Relaxed structures: SrCaS2

In SrCaS2, every S atom was replaced by O or Te. Each began in the structure of SrCaS2, and the atoms and the lattice relaxed within its symmetry.

SrCaS2 (R-3m), relaxed in PBE (GPAW):
{"group": "R-3m", "cell": {"a": 4.167, "c": 20.43}, "sites": [["Ca", "3a", 0, 0, 0], ["S", "6c", 0, 0, 0.2544], ["Sr", "3b", 0, 0, 0.5]]}

SrCaS2 (R-3m), relaxed in SCAN (GPAW):
{"group": "R-3m", "cell": {"a": 4.147, "c": 20.338}, "sites": [["Ca", "3a", 0, 0, 0], ["S", "6c", 0, 0, 0.2544], ["Sr", "3b", 0, 0, 0.5]]}

SrCaO2 (R-3m), relaxed in LDA (VASP):
{"group": "R-3m", "cell": {"a": 3.462, "c": 17.016}, "sites": [["Ca", "3a", 0, 0, 0], ["O", "6c", 0, 0, 0.2551], ["Sr", "3b", 0, 0, 0.5]]}

SrCaO2 (R-3m), relaxed in PBE (GPAW):
{"group": "R-3m", "cell": {"a": 3.551, "c": 17.437}, "sites": [["Ca", "3a", 0, 0, 0], ["O", "6c", 0, 0, 0.2547], ["Sr", "3b", 0, 0, 0.5]]}

SrCaO2 (R-3m), relaxed in SCAN (GPAW):
{"group": "R-3m", "cell": {"a": 3.518, "c": 17.298}, "sites": [["Ca", "3a", 0, 0, 0], ["O", "6c", 0, 0, 0.2548], ["Sr", "3b", 0, 0, 0.5]]}

SrCaTe2 (R-3m), relaxed in LDA (VASP):
{"group": "R-3m", "cell": {"a": 4.511, "c": 22.117}, "sites": [["Ca", "3a", 0, 0, 0], ["Sr", "3b", 0, 0, 0.5], ["Te", "6c", 0, 0, 0.2545]]}

SrCaTe2 (R-3m), relaxed in PBE (GPAW):
{"group": "R-3m", "cell": {"a": 4.64, "c": 22.744}, "sites": [["Ca", "3a", 0, 0, 0], ["Sr", "3b", 0, 0, 0.5], ["Te", "6c", 0, 0, 0.2543]]}
